Relaxed structures: FeSO4

A uniaxial stress strained FeSO4 along [100]. Positive strain is tensile. Indices refer to the conventional cell of the ordered crystal (Cmcm). The atoms and the rest of the lattice relaxed, so that the only stress is the imposed one.

FeSO4 (Cmcm), spin-polarized, relaxed in PBE (Quantum ESPRESSO):
{"group": "Cmcm", "cell": {"a": 5.309, "b": 8.127, "c": 6.741}, "sites": [["Fe", "4a", 0, 0, 0], ["O", "8f", 0, 0.242, 0.0671], ["O", "8g", 0.2329, 0.4505, 0.25], ["S", "4c", 0, 0.3433, 0.25]]}

FeSO4 (Cmcm), -2.4% uniaxial strain along [100], spin-polarized, relaxed in PBE (Quantum ESPRESSO):
{"group": "Cmcm", "cell": {"a": 5.182, "b": 8.181, "c": 6.834}, "sites": [["Fe", "4a", 0, 0, 0], ["O", "8f", 0, 0.2404, 0.0697], ["O", "8g", 0.2375, 0.4481, 0.25], ["S", "4c", 0, 0.3408, 0.25]]}

FeSO4 (Cmcm), -1.2% uniaxial strain along [100], spin-polarized, relaxed in PBE (Quantum ESPRESSO):
{"group": "Cmcm", "cell": {"a": 5.246, "b": 8.153, "c": 6.786}, "sites": [["Fe", "4a", 0, 0, 0], ["O", "8f", 0, 0.2412, 0.0684], ["O", "8g", 0.2352, 0.4493, 0.25], ["S", "4c", 0, 0.3421, 0.25]]}

FeSO4 (Cmcm), +1.2% uniaxial strain along [100], spin-polarized, relaxed in PBE (Quantum ESPRESSO):
{"group": "Cmcm", "cell": {"a": 5.373, "b": 8.102, "c": 6.691}, "sites": [["Fe", "4a", 0, 0, 0], ["O", "8f", 0, 0.2425, 0.0656], ["O", "8g", 0.2305, 0.4516, 0.25], ["S", "4c", 0, 0.3444, 0.25]]}

FeSO4 (Cmcm), +2.4% uniaxial strain along [100], spin-polarized, relaxed in PBE (Quantum ESPRESSO) (doubtful):
{"group": "Cmcm", "cell": {"a": 5.437, "b": 8.09, "c": 6.585}, "sites": [["Fe", "4a", 0, 0, 0], ["O", "8f", 0, 0.2437, 0.0626], ["O", "8g", 0.2276, 0.4535, 0.25], ["S", "4c", 0, 0.3458, 0.25]]}

FeSO4 (Cmcm), +2.4% uniaxial strain along [100], other dimensions held, spin-polarized, relaxed in PBE (Quantum ESPRESSO):
{"group": "Cmcm", "cell": {"a": 5.437, "b": 8.127, "c": 6.741}, "sites": [["Fe", "4a", 0, 0, 0], ["O", "8f", 0, 0.2404, 0.0671], ["O", "8g", 0.2282, 0.4491, 0.25], ["S", "4c", 0, 0.3428, 0.25]]}
